Relaxed structures: VIr3

In VIr3, one Ir atom in 24 (site 2 of 2) was replaced by Cu, Ag or Au. All runs used one cell of 32 atoms, in which the atoms and the lattice relaxed.

Cu substituting for Ir (site 2 of 2) in VIr3 (I4/mmm), 1 in 24, relaxed in r2SCAN:
{"group": "I4/mmm", "cell": {"a": 7.64, "c": 15.134}, "sites": [["Cu", "2b", 0, 0, 0.5], ["Ir", "2a", 0, 0, 0], ["Ir", "4c", 0, 0.5, 0], ["Ir", "8f", 0.25, 0.25, 0.25], ["Ir", "16n", 0, 0.2493, 0.1245], ["Ir", "16n", 0, 0.2518, 0.3748], ["V", "4d", 0, 0.5, 0.25], ["V", "4e", 0, 0, 0.2543], ["V", "8h", 0.2499, 0.2499, 0.5]]}

Cu substituting for Ir (site 2 of 2) in VIr3 (I4/mmm), 1 in 24, relaxed in PBEsol:
{"group": "I4/mmm", "cell": {"a": 7.603, "c": 15.088}, "sites": [["Cu", "2b", 0, 0, 0.5], ["Ir", "2a", 0, 0, 0], ["Ir", "4c", 0, 0.5, 0], ["Ir", "8f", 0.25, 0.25, 0.25], ["Ir", "16n", 0, 0.2493, 0.1245], ["Ir", "16n", 0, 0.2516, 0.3748], ["V", "4d", 0, 0.5, 0.25], ["V", "4e", 0, 0, 0.2537], ["V", "8h", 0.2497, 0.2497, 0.5]]}

Ag substituting for Ir (site 2 of 2) in VIr3 (I4/mmm), 1 in 24, relaxed in r2SCAN:
{"group": "I4/mmm", "cell": {"a": 7.661, "c": 15.214}, "sites": [["Ag", "2b", 0, 0, 0.5], ["Ir", "2a", 0, 0, 0], ["Ir", "4c", 0, 0.5, 0], ["Ir", "8f", 0.25, 0.25, 0.25], ["Ir", "16n", 0, 0.2497, 0.1234], ["Ir", "16n", 0, 0.2557, 0.3717], ["V", "4d", 0, 0.5, 0.25], ["V", "4e", 0, 0, 0.2559], ["V", "8h", 0.2452, 0.2452, 0]]}

Ag substituting for Ir (site 2 of 2) in VIr3 (I4/mmm), 1 in 24, relaxed in PBEsol:
{"group": "I4/mmm", "cell": {"a": 7.625, "c": 15.159}, "sites": [["Ag", "2b", 0, 0, 0.5], ["Ir", "2a", 0, 0, 0], ["Ir", "4c", 0, 0.5, 0], ["Ir", "8f", 0.25, 0.25, 0.25], ["Ir", "16n", 0, 0.2496, 0.1236], ["Ir", "16n", 0, 0.2552, 0.372], ["V", "4d", 0, 0.5, 0.25], ["V", "4e", 0, 0, 0.2549], ["V", "8h", 0.2458, 0.2458, 0]]}

Au substituting for Ir (site 2 of 2) in VIr3 (I4/mmm), 1 in 24, relaxed in r2SCAN:
{"group": "I4/mmm", "cell": {"a": 7.662, "c": 15.219}, "sites": [["Au", "2b", 0, 0, 0.5], ["Ir", "2a", 0, 0, 0], ["Ir", "4c", 0, 0.5, 0], ["Ir", "8f", 0.25, 0.25, 0.25], ["Ir", "16n", 0, 0.2498, 0.1233], ["Ir", "16n", 0, 0.2555, 0.3717], ["V", "4d", 0, 0.5, 0.25], ["V", "4e", 0, 0, 0.2546], ["V", "8h", 0.2454, 0.2454, 0]]}

Au substituting for Ir (site 2 of 2) in VIr3 (I4/mmm), 1 in 24, relaxed in PBEsol:
{"group": "I4/mmm", "cell": {"a": 7.626, "c": 15.164}, "sites": [["Au", "2b", 0, 0, 0.5], ["Ir", "2a", 0, 0, 0], ["Ir", "4c", 0, 0.5, 0], ["Ir", "8f", 0.25, 0.25, 0.25], ["Ir", "16n", 0, 0.2497, 0.1236], ["Ir", "16n", 0, 0.255, 0.3721], ["V", "4d", 0, 0.5, 0.25], ["V", "4e", 0, 0, 0.2538], ["V", "8h", 0.2459, 0.2459, 0]]}
